Ca4Sn2Se5S (C2)

This crystal was modelled from Sr2SnS3 (C2/c) by replacing Sr by Ca, then replacing 83.3% of the S by Se in an ordered pattern.

Structure relaxed by r2SCAN in a DFT program. Also run on that structure: the hybrid HSE06. Relaxed separately: PBEsol.

Computing times, on virtual CPUs of a shared AMD EPYC server
Method | k-points | One run
r2SCAN | 4×4×4 | 2.3 min on 1 CPU
PBEsol | 4×4×4 | 81 s on 1 CPU
HSE06 | 2×3×3 | 43 s on 2 CPUs
One run is the wall time to compute the 12-atom cell from scratch, at fixed geometry with those k-points, plus any analysis of its bands, orbitals and charges, which differs between methods.

The formation energy's elemental references include the S8 molecule.

Band gap (eV): r2SCAN gives 1.49, HSE06 gives 1.74, PBEsol gives 1.22
Formation energy (eV/atom): r2SCAN gives −1.677, PBEsol gives −1.510
Volume per atom (Å³): r2SCAN gives 26.30, PBEsol gives 25.44
Bulk modulus (GPa): PBEsol gives 54
Harmonic-mean hole mass (m_e): r2SCAN gives 0.27, PBEsol gives 0.25
Mean electronic permittivity: r2SCAN gives 8.97

In r2SCAN the valence edge is mainly Se p and Sn s; the conduction edge is mainly Sn p.

At 0 K, r2SCAN finds a vibration that is very soft or unstable, though PBEsol finds no imaginary vibration at the zone centre. Its r2SCAN energy of mixing from Ca2SnS3 and Ca2SnSe3 in the Immm structure is +4 meV/atom.

data_Ca4Sn2Se5S
_symmetry_space_group_name_H-M 'C2'
_symmetry_Int_Tables_number 5
_cell_length_a 7.27
_cell_length_b 12.671
_cell_length_c 7.269
_cell_angle_alpha 90
_cell_angle_beta 109.5
_cell_angle_gamma 90
loop_
_atom_site_label
_atom_site_fract_x
_atom_site_fract_y
_atom_site_fract_z
Se1 0 0.749 0.5
Se2 0 0.25 0
Se3 0 0.0816 0.5
Se4 0 0.578 0
Se5 0 0.4195 0.5
S1 0 0.9241 0
Ca1 0.2461 0.0812 0.2456
Ca2 0.2565 0.4153 0.2445
Sn1 0.248 0.7524 0.2494